Relaxed structures: HfZr2Ti4N7

The amount of Pb in HfZr2Ti4N7 was varied, by putting it in place of one Ti atom (site 1 of 4) in cells of 42 and 14 atoms. In each cell the atoms and the lattice relaxed.

Pb substituting for Ti (site 1 of 4) in HfZr2Ti4N7 (R3m), 8.33% Pb, relaxed in r2SCAN:
42
Lattice="0.0321 5.455 -0.0322 4.7723 2.7553 -0.0644 -1.4081 -0.813 -17.8501" pbc="T T T"
Hf 0.085 1.854 -17.792
Hf 3.243 1.872 -17.796
Hf 1.681 4.602 -17.824
N 3.283 3.711 -16.561
N 1.683 0.972 -16.508
N 0.115 3.688 -16.528
Ti 0.104 0.06 -15.263
Ti 1.702 2.818 -15.316
Ti 3.323 5.52 -15.348
N 0.12 1.883 -14.104
N 3.303 1.907 -14.139
N 1.723 4.618 -14.136
Zr 1.725 0.996 -12.805
Zr 0.152 3.707 -12.77
Zr 3.318 3.733 -12.803
N 1.754 2.818 -11.455
N 3.349 5.565 -11.488
N 0.157 0.091 -11.414
Ti 3.31 1.911 -10.271
Ti 1.805 4.654 -10.282
Ti 0.192 1.936 -10.25
N 1.785 1.03 -9.065
N 0.188 3.713 -9.076
N 3.342 3.761 -9.108
Zr 0.189 0.109 -7.789
Zr 1.78 2.843 -7.688
Zr 3.384 5.575 -7.72
N 0.218 1.947 -6.362
N 3.374 1.948 -6.355
N 1.827 4.67 -6.394
Ti 3.59 3.771 -5.295
Ti 0.32 3.923 -5.263
Ti 1.666 0.962 -5.22
N 0.25 0.144 -3.996
N 1.107 2.872 -3.755
N 3.073 4.978 -3.787
Pb 3.161 1.825 -2.828
Ti 0.022 1.724 -2.668
Ti 1.536 4.612 -2.7
N 1.423 0.822 -1.223
N 3.067 3.634 -1.174
N -0.06 3.539 -1.142

Pb substituting for Ti (site 1 of 4) in HfZr2Ti4N7 (R3m), 8.33% Pb, relaxed in PBEsol (doubtful: this method may have relaxed the cell to another structure than the given one):
42
Lattice="0.0008 5.4101 0.0003 4.6865 2.7057 0.0007 -1.564 -0.903 -17.7275" pbc="T T T"
Hf 0.016 1.791 -17.643
Hf 3.103 1.791 -17.644
Hf 1.559 4.528 -17.643
N -0.003 3.606 -16.372
N 3.122 3.605 -16.372
N 1.561 0.901 -16.334
Ti 0.007 0.004 -15.163
Ti 1.561 2.693 -15.165
Ti 3.114 5.416 -15.164
N -0.001 1.802 -13.993
N 3.122 1.802 -13.99
N 1.561 4.509 -13.993
Zr 0 3.605 -12.656
Zr 3.123 3.608 -12.655
Zr 1.56 0.901 -12.639
N -0.003 -0.002 -11.307
N 1.561 2.708 -11.306
N 3.127 5.408 -11.306
Ti -0.004 1.806 -10.141
Ti 3.127 1.805 -10.143
Ti 1.563 4.503 -10.141
N 1.565 0.904 -8.964
N -0.002 3.607 -8.963
N 3.123 3.605 -8.962
Zr 0.003 0.002 -7.613
Zr 1.559 2.708 -7.607
Zr 3.126 5.406 -7.606
N 0.002 1.803 -6.258
N 3.124 1.804 -6.272
N 1.563 4.51 -6.258
Ti 1.55 0.895 -5.134
Ti 0.014 3.609 -5.131
Ti 3.133 3.618 -5.13
N 0.175 0.101 -3.898
N 1.38 2.805 -3.889
N 3.12 5.202 -3.889
Pb 3.123 1.803 -2.668
Ti 0.001 1.799 -2.613
Ti 1.559 4.512 -2.613
N 1.473 0.851 -1.206
N 0.086 3.556 -1.203
N 3.124 3.707 -1.203

Pb substituting for Ti (site 1 of 4) in HfZr2Ti4N7 (R3m), 8.33% Pb, relaxed in HSEsol:
42
Lattice="0.0344 5.3962 -0.0313 4.7248 2.7279 -0.0627 -1.3967 -0.8064 -17.64" pbc="T T T"
Hf 0.068 1.834 -17.579
Hf 3.216 1.856 -17.58
Hf 1.657 4.539 -17.61
N 3.248 3.67 -16.359
N 1.662 0.96 -16.294
N 0.112 3.646 -16.327
Ti 3.339 5.428 -15.178
Ti 0.043 0.025 -15.083
Ti 1.68 2.845 -15.147
N 3.284 1.896 -13.97
N 1.702 4.548 -13.968
N 0.099 1.869 -13.937
Zr 1.708 0.986 -12.715
Zr 0.153 3.659 -12.578
Zr 3.28 3.699 -12.61
N 0.17 0.098 -11.273
N 1.738 2.767 -11.317
N 3.3 5.517 -11.348
Ti 1.805 4.618 -10.16
Ti 0.211 1.923 -10.128
Ti 3.235 1.868 -10.149
N 0.184 3.668 -8.975
N 3.303 3.722 -9.006
N 1.778 1.027 -8.946
Zr 0.191 0.11 -7.729
Zr 1.763 2.814 -7.581
Zr 3.354 5.516 -7.612
N 0.224 1.919 -6.285
N 3.357 1.938 -6.282
N 1.809 4.631 -6.316
Ti 3.58 3.724 -5.226
Ti 0.325 3.906 -5.195
Ti 1.658 0.957 -5.146
N 0.244 0.141 -3.937
N 1.081 2.841 -3.714
N 3.035 4.912 -3.746
Pb 3.117 1.8 -2.787
Ti 1.516 4.564 -2.675
Ti 0.02 1.699 -2.644
N 1.409 0.813 -1.225
N -0.061 3.509 -1.159
N 3.042 3.589 -1.191

Pb substituting for Ti (site 1 of 4) in HfZr2Ti4N7 (R3m), 8.33% Pb, relaxed in HSE06:
42
Lattice="0.0376 5.4356 -0.0344 4.7638 2.7504 -0.0689 -1.3921 -0.8037 -17.7561" pbc="T T T"
Hf 0.075 1.858 -17.691
Hf 3.254 1.879 -17.701
Hf 1.684 4.571 -17.726
N 3.284 3.702 -16.479
N 1.688 0.975 -16.409
N 0.121 3.678 -16.444
Ti 3.393 5.467 -15.276
Ti 0.029 0.017 -15.18
Ti 1.705 2.89 -15.242
N 3.328 1.921 -14.054
N 1.727 4.577 -14.054
N 0.101 1.893 -14.02
Zr 1.73 0.999 -12.827
Zr 3.32 3.734 -12.68
Zr 0.167 3.693 -12.646
N 0.187 0.108 -11.356
N 1.765 2.788 -11.403
N 3.335 5.57 -11.437
Ti 0.236 1.938 -10.195
Ti 3.259 1.882 -10.223
Ti 1.834 4.671 -10.229
N 3.34 3.756 -9.067
N 1.806 1.042 -9
N 0.196 3.7 -9.033
Zr 0.204 0.118 -7.798
Zr 3.393 5.567 -7.671
Zr 1.792 2.841 -7.637
N 1.838 4.673 -6.377
N 0.24 1.94 -6.343
N 3.404 1.965 -6.34
Ti 3.633 3.756 -5.271
Ti 1.675 0.967 -5.188
Ti 0.343 3.954 -5.237
N 0.251 0.145 -3.966
N 3.073 4.941 -3.776
N 1.089 2.876 -3.741
Pb 3.149 1.818 -2.8
Ti 0.038 1.717 -2.681
Ti 1.543 4.61 -2.716
N 1.411 0.814 -1.224
N 3.058 3.61 -1.186
N 4.693 6.278 -1.22

Pb substituting for Ti (site 1 of 4) in HfZr2Ti4N7 (R3m), 25% Pb, relaxed in r2SCAN:
14
Lattice="1.5802 2.7369 0 -1.5802 2.7369 0 0 -1.8246 19.7857" pbc="T T T"
Hf 1.453 2.81 0.678
N -0.127 1.898 2.081
Ti -0.127 3.722 3.323
N -0.127 0.073 4.46
Zr -0.127 1.898 5.792
N -0.127 3.722 7.143
Ti -0.127 0.073 8.355
N -0.127 1.898 9.524
Zr -0.127 3.722 10.843
N -0.127 0.073 12.135
Ti -0.127 1.898 13.573
N -0.127 3.722 14.325
Pb -0.127 1.898 17.087
N -0.127 1.898 19.464

Pb substituting for Ti (site 1 of 4) in HfZr2Ti4N7 (R3m), 25% Pb, relaxed in PBEsol:
14
Lattice="1.5688 2.7172 0 -1.5688 2.7172 0 0 -1.8114 19.5392" pbc="T T T"
Hf 1.443 2.79 0.646
N -0.126 1.884 2.041
Ti -0.126 3.695 3.266
N -0.126 0.072 4.395
Zr -0.126 1.884 5.721
N -0.126 3.695 7.066
Ti -0.126 0.072 8.264
N -0.126 1.884 9.415
Zr -0.126 3.695 10.729
N -0.126 0.072 12.032
Ti -0.126 1.884 13.422
N -0.126 3.695 14.206
Pb -0.126 1.884 16.803
N -0.126 1.884 19.173

Pb substituting for Ti (site 1 of 4) in HfZr2Ti4N7 (R3m), 25% Pb, relaxed in HSEsol:
14
Lattice="1.5621 2.7057 0 -1.5621 2.7057 0 0 -1.8038 19.5713" pbc="T T T"
Hf 1.437 2.778 0.675
N -0.125 1.876 2.069
Ti -0.125 3.68 3.297
N -0.125 0.072 4.402
Zr -0.125 1.876 5.727
N -0.125 3.68 7.074
Ti -0.125 0.072 8.272
N -0.125 1.876 9.408
Zr -0.125 3.68 10.718
N -0.125 0.072 12.016
Ti -0.125 1.876 13.421
N -0.125 3.68 14.173
Pb -0.125 1.876 16.895
N -0.125 1.876 19.242

Pb substituting for Ti (site 1 of 4) in HfZr2Ti4N7 (R3m), 25% Pb, relaxed in HSE06:
14
Lattice="1.5728 2.7242 0 -1.5728 2.7242 0 0 -1.8162 19.7735" pbc="T T T"
Hf 1.447 2.797 0.707
N -0.126 1.889 2.106
Ti -0.126 3.705 3.347
N -0.126 0.073 4.46
Zr -0.126 1.889 5.788
N -0.126 3.705 7.139
Ti -0.126 0.073 8.348
N -0.126 1.889 9.496
Zr -0.126 3.705 10.809
N -0.126 0.073 12.105
Ti -0.126 1.889 13.535
N -0.126 3.705 14.279
Pb -0.126 1.889 17.114
N -0.126 1.889 19.472
